Crystal record: Hf8Sn (I4/mmm)

The starting structure is a calculated one from the Alexandria database (agm003300508).

Our DFT code relaxed the cell in r2SCAN, with our DFT code's soft PAW datasets, plane waves to 500 eV, Gaussian smearing of 0.1 eV. That geometry also served for the hybrid HSE06 (our DFT code). A copy was also relaxed with PBEsol (our DFT code) and the machine-learned potential PET-OMat-S.

Computing times, on virtual CPUs of a shared AMD EPYC server
Method | k-points | One run
r2SCAN (our DFT code) | 8×8×8 | 87 s on 2 CPUs
r2SCAN (VASP) | 8×8×8 | not given
PBEsol (our DFT code) | 8×8×8 | 81 s on 1 CPU
SCAN+rVV10 (VASP) | 8×8×8 | not given
r2SCAN+SOC (our DFT code) | 8×8×8 | 2.1 min on 6 CPUs
HSE06 (our DFT code) | 8×8×8 | 1.9 min on 16 CPUs
HISS (our DFT code) | 8×8×8 | 98 s on 16 CPUs
PET-OMat-S | n/a | under 1 s on 1 CPU
One run is the wall time to compute the 9-atom cell from scratch, at fixed geometry with those k-points, plus any analysis of its bands, orbitals and charges, which differs between methods.

HSE06 tends to make a metal's bands too wide and its moments too large, so a GGA is often nearer to measurement. The density of states is a broadened average over interpolated bands, and can be 20% or more from the value at the Fermi level itself.

The crystal is tetragonal (I4/mmm). Its primitive cell in extended XYZ format, in Å:
9
Lattice="-4.7934 4.7934 2.1655 4.7934 -4.7934 2.1655 4.7934 4.7934 -2.1655" pbc="T T T"
Sn 0 0 0
Hf 3.177 3.177 0
Hf 1.616 1.616 2.166
Hf 1.616 -1.616 2.166
Hf -1.616 1.616 2.166
Hf 3.213 0 0
Hf 6.374 0 0
Hf 0 3.213 0
Hf 0 6.374 0

At 0 K, PBEsol finds no imaginary vibration at the zone centre.

Property | r2SCAN | HSE06 | PBEsol | PET-OMat-S
Formation energy (eV/atom) | −0.108 | n/a | −0.130 | −0.105
Volume per atom (Å³) | 22.11 | n/a | 21.35 | 22.27
Bulk modulus (GPa) | n/a | n/a | 111 | 102
Density of states at E_F (states/eV per atom) | 0.93 | 0.66 | 1.01 | n/a
Shear modulus (GPa) | n/a | n/a | 50 | 48
Debye temperature from elasticity (K) | n/a | n/a | 231 | 229
Highest phonon at Γ (cm⁻¹) | n/a | n/a | 146 | 141

It has no band gap in r2SCAN, and the states at the Fermi level are mainly Hf d. It has none in HSE06 or HISS either.